BaPt2Cu2 (I4/mmm)

This crystal was derived from BaPt2Zn2 (I4/mmm) by replacing Zn by Cu.

How was it computed?
Our DFT code relaxed the cell in r2SCAN, with our DFT code's soft PAW datasets, plane waves to 500 eV, Gaussian smearing of 0.1 eV. A copy was also relaxed with the hybrid HSE06 (our DFT code).

Computing times, on virtual CPUs of a shared Intel Xeon server
Method | k-points | One run
r2SCAN (our DFT code) | 9×9×9 | 81 s on 1 CPU
r2SCAN+SOC (our DFT code) | 9×9×9 | 2.2 min on 2 CPUs
HSE06 (our DFT code) | 7×7×7 | 82 s on 4 CPUs
HSE12 (our DFT code) | 7×7×7 | 77 s on 4 CPUs
One run is the wall time to compute the 5-atom cell from scratch, at fixed geometry with those k-points, plus any analysis of its bands, orbitals and charges, which differs between methods.

The plasma energy is the unscreened one, from the bands' slopes on the Fermi surface, which was sampled on a fine grid of its own, and not on the k-mesh. It is not the plasmon's energy, which is shifted by transitions between bands. Among metals that have been measured, Drude fits to optical data mostly come within 10% of such values for simple and noble metals. They are up to about 40% lower for transition metals and their compounds, and lower still for strongly correlated ones. The mean over directions is a root mean square, and can be far from the value in any one direction: here the values in the basal plane and along c differ by a factor of up to 1.6. Spin-orbit coupling can matter with Pt: in tests on metals with 5d elements, it lowered the plasma energy by 5% typically and 17% at most. The product ρλ of resistivity and mean free path follows from the Fermi surface alone, which was sampled on a fine grid of its own, and not on the k-mesh. It assumes one mean free path λ for all electrons, and gives neither ρ nor λ by itself. The smaller it is, the less resistivity a thin film's or wire's surfaces add. As a guide to real films it is rough: among metals that have been measured, fits to resistivity against thickness match it for some, and are larger for most, at times tenfold. The mean over directions is a harmonic one, and can be far from the value in any one direction: here the values in the basal plane and along c differ by a factor of up to 3.0. Spin-orbit coupling can matter with Pt: in tests on W and Pt, it raised ρλ by 10 to 25%. HSE06 tends to make a metal's bands too wide and its moments too large, so a GGA is often nearer to measurement.

Where are the atoms?
The crystal is tetragonal (I4/mmm). Its primitive cell in POSCAR format:
BaPt2Cu2
1.0
0 -4.326 0
-4.326 0 0
2.163 -2.163 -5.2955
Cu Ba Pt
2 1 2
Direct
0.75 0.75 0.5
0.25 0.25 0.5
0 0 0
0.3779 0.6221 0.2442
0.6221 0.3779 0.7558

What does the calculation predict?
Formation energy (eV/atom): r2SCAN gives −0.346, HSE06 gives −0.346
Volume per atom (Å³): r2SCAN gives 19.82, HSE06 gives 20.11
Drude plasma energy (mean over directions), in eV: r2SCAN gives 3.84
Resistivity times mean free path, ρλ (mean over directions), in 10⁻¹⁶ Ω m²: r2SCAN gives 19.0

It has no band gap in r2SCAN. It has none in HSE06 or HSE12 either. AM05 in the program VASP disagrees on the formation energy, giving −0.203 eV/atom.

What is known of its stability?
At 0 K, PBEsol in our DFT code finds an imaginary vibration in a supercell of 135 atoms, which may only come from too few k-points, though PBEsol in the program VASP finds no imaginary vibration at the zone centre.